Relaxed structures: Ge5SiN8

Hydrostatic pressure was applied to Ge5SiN8. The atoms and the lattice relaxed at each pressure.

Ge5SiN8 (Pm), relaxed in PBE (GPAW):
{"group": "Pm", "cell": {"a": 8.068, "b": 3.091, "c": 8.082, "beta": 119.9}, "sites": [["Ge", "1a", 0.4018, 0, 0.1743], ["Ge", "1a", 0.765, 0, 0.5935], ["Ge", "1a", 0.8347, 0, 0.2375], ["Ge", "1b", 0.1718, 0.5, 0.7619], ["Ge", "1b", 0.5915, 0.5, 0.8277], ["N", "1a", 0.0274, 0, 0.6905], ["N", "1a", 0.2997, 0, 0.3407], ["N", "1a", 0.6665, 0, 0.3324], ["N", "1a", 0.6665, 0, 0.9738], ["N", "1b", 0.3247, 0.5, 0.0274], ["N", "1b", 0.3302, 0.5, 0.6564], ["N", "1b", 0.7, 0.5, 0.6724], ["N", "1b", 0.9844, 0.5, 0.303], ["Si", "1b", 0.2356, 0.5, 0.4086]]}

Ge5SiN8 (Pm), at 5 GPa, relaxed in PBE (GPAW):
{"group": "Pm", "cell": {"a": 7.996, "b": 3.068, "c": 8.011, "beta": 119.91}, "sites": [["Ge", "1a", 0.4014, 0, 0.172], ["Ge", "1a", 0.7629, 0, 0.5937], ["Ge", "1a", 0.8368, 0, 0.2401], ["Ge", "1b", 0.1698, 0.5, 0.7591], ["Ge", "1b", 0.5916, 0.5, 0.8305], ["N", "1a", 0.0252, 0, 0.6858], ["N", "1a", 0.3024, 0, 0.3412], ["N", "1a", 0.6653, 0, 0.9766], ["N", "1a", 0.666, 0, 0.3324], ["N", "1b", 0.3221, 0.5, 0.025], ["N", "1b", 0.3308, 0.5, 0.6564], ["N", "1b", 0.7014, 0.5, 0.6759], ["N", "1b", 0.9863, 0.5, 0.3027], ["Si", "1b", 0.238, 0.5, 0.4086]]}

Ge5SiN8 (Pm), at 10 GPa, relaxed in PBE (GPAW):
{"group": "Pm", "cell": {"a": 7.929, "b": 3.046, "c": 7.933, "beta": 119.84}, "sites": [["Ge", "1a", 0.1667, 0, 0.4052], ["Ge", "1a", 0.231, 0, 0.8312], ["Ge", "1a", 0.5949, 0, 0.7561], ["Ge", "1b", 0.413, 0.5, 0.2452], ["Ge", "1b", 0.7583, 0.5, 0.1659], ["N", "1a", 0.332, 0, 0.6673], ["N", "1a", 0.3465, 0, 0.3238], ["N", "1a", 0.6812, 0, 0.0196], ["N", "1a", 0.9635, 0, 0.6574], ["N", "1b", 0.0237, 0.5, 0.3153], ["N", "1b", 0.2939, 0.5, 0.9782], ["N", "1b", 0.6761, 0.5, 0.3439], ["N", "1b", 0.6871, 0.5, 0.6992], ["Si", "1b", 0.8321, 0.5, 0.5917]]}

Ge5SiN8 (Pm), at 20 GPa, relaxed in PBE (GPAW):
{"group": "Pm", "cell": {"a": 7.713, "b": 3.004, "c": 7.788, "beta": 119.31}, "sites": [["Ge", "1a", 0.3996, 0, 0.1594], ["Ge", "1a", 0.7421, 0, 0.5868], ["Ge", "1a", 0.8419, 0, 0.2344], ["Ge", "1b", 0.154, 0.5, 0.7531], ["Ge", "1b", 0.2584, 0.5, 0.4226], ["N", "1a", 0.0082, 0, 0.6535], ["N", "1a", 0.3574, 0, 0.3724], ["N", "1a", 0.6519, 0, 0.9703], ["N", "1a", 0.6655, 0, 0.3247], ["N", "1b", 0.2806, 0.5, 0.0214], ["N", "1b", 0.3451, 0.5, 0.6834], ["N", "1b", 0.7122, 0.5, 0.7019], ["N", "1b", 0.9889, 0.5, 0.2761], ["Si", "1b", 0.594, 0.5, 0.8402]]}
